Monoclinic MgCd4SeTe4 from first principles

The starting structure is that of CdTe (F-43m), with 1/5 of the Cd replaced by Mg and 1/5 of the Te replaced by Se in one ordered arrangement.

The geometry is from r2SCAN (VASP, 450 eV cutoff) under symmetry constraints. Values from PBEsol (GPAW) and the machine-learned potential PET-OMat-S+D3(BJ) follow a separate relaxation.

Computing times, on virtual CPUs of a shared Intel Xeon server
Method | k-points | One run
r2SCAN (VASP) | 6×6×6 | not given
PBEsol (GPAW) | 6×6×6 | 5 min on 8 CPUs
r2SCAN+rVV10 (VASP) | 6×6×6 | not given
PET-OMat-S+D3(BJ) | n/a | under 1 s on 1 CPU
One run is the wall time to compute the 10-atom cell from scratch, at fixed geometry with those k-points, plus any analysis of its bands, orbitals and charges, which differs between methods.

Monoclinic, Cm (No. 8), with a = 15.132 Å, b = 4.571 Å, c = 11.173 Å, β = 119.7°
Mg 2a (0.1968, 0, 0.7955)
Se 2a (0.0023, 0, 0.2526)
Cd 2a (0.0031, 0, 0.0139), 2a (0.5920, 0, 0.3869), 2a (0.8099, 0, 0.2003), 2a (0.3983, 0, 0.6034)
Te 2a (0.7971, 0, 0.4454), 2a (0.3992, 0, 0.8575), 2a (0.5991, 0, 0.6460), 2a (0.2022, 0, 0.0484)

Mg has 4 Te at 2.79 Å.

Formation energy (eV/atom): r2SCAN gives −0.694, PBEsol gives −0.498, PET-OMat-S+D3(BJ) gives −0.479
Bulk modulus (GPa): PET-OMat-S+D3(BJ) gives 41

At 0 K, PET-OMat-S+D3(BJ) finds no imaginary vibration in a supercell of 40 atoms.